Computed properties of KInPI (R3m)

KInPI was built from NaInPI (R3m; itself made from NaInSe2 by substitution) by replacing Na by K.

Method
PBEsol: plane-wave DFT (GPAW), gave the structure
HSE06@PBE: hybrid DFT (GPAW), at the PBEsol geometry
PET-OMat-S: machine-learned potential, relaxed for itself

Computing times, on virtual CPUs of a shared server
Method | k-points | One run
PBEsol (GPAW) | 10×10×10 | 4.5 min on 4 CPUs
HSE06@PBE (GPAW) | 6×6×6 | 11 min on 6 CPUs
PET-OMat-S | n/a | under 1 s on 1 CPU
One run is the wall time to compute the 4-atom cell from scratch, at fixed geometry with those k-points, plus any analysis of its bands, orbitals and charges, which differs between methods.

A machine-learned potential finds that this structure, once disturbed, distorts and gains at least 57 meV per atom. Spin-orbit coupling is left out of the properties listed below, though the crystal holds I. The formation energy's elemental references include the I2 molecule and orthorhombic P.

Properties
Band gap (eV): PBEsol gives 1.14, HSE06@PBE gives 1.82
Formation energy (eV/atom): PBEsol gives −0.644, PET-OMat-S gives −0.610
Volume per atom (Å³): PBEsol gives 30.05, PET-OMat-S gives 32.05

In PBEsol the gap is nearly direct; the valence edge is mainly P p; the conduction edge is mainly P s and In s.

Stability
At 0 K, PET-OMat-S finds it unstable against strain.

Structure
{"space_group": "R3m (No. 160, hexagonal axes)", "abc_angstrom": [4.168, 4.168, 23.969], "angles": [90, 90, 120], "sites": [["K", "3a", 0, 0, 0.5093], ["P", "3a", 0, 0, 0.2721], ["In", "3a", 0, 0, 0.976], ["I", "3a", 0, 0, 0.7426]]}